Relaxed structures: Pd2GeSi

In Pd2GeSi, every Pd atom was replaced by Co, Ni or Ru. Each began in the structure of Pd2GeSi, and the atoms and the lattice relaxed within its symmetry.

Pd2GeSi (Pmn21), relaxed in PBEsol (VASP):
{"group": "Pmn2_1", "cell": {"a": 3.461, "b": 5.7, "c": 6.157}, "sites": [["Ge", "2a", 0, 0.4323, 0.0746], ["Pd", "2a", 0, 0.2443, 0.6905], ["Pd", "2a", 0, 0.7665, 0.8111], ["Si", "2a", 0, 0.9315, 0.4238]]}

Ni2GeSi (Pmn21), held on the lattice of Pd2GeSi, relaxed in PBEsol (VASP):
{"group": "Pmn2_1", "cell": {"a": 3.46, "b": 5.702, "c": 6.157}, "sites": [["Ge", "2a", 0, 0.4488, 0.0778], ["Ni", "2a", 0, 0.2274, 0.6988], ["Ni", "2a", 0, 0.7667, 0.804], ["Si", "2a", 0, 0.9463, 0.4195]]}
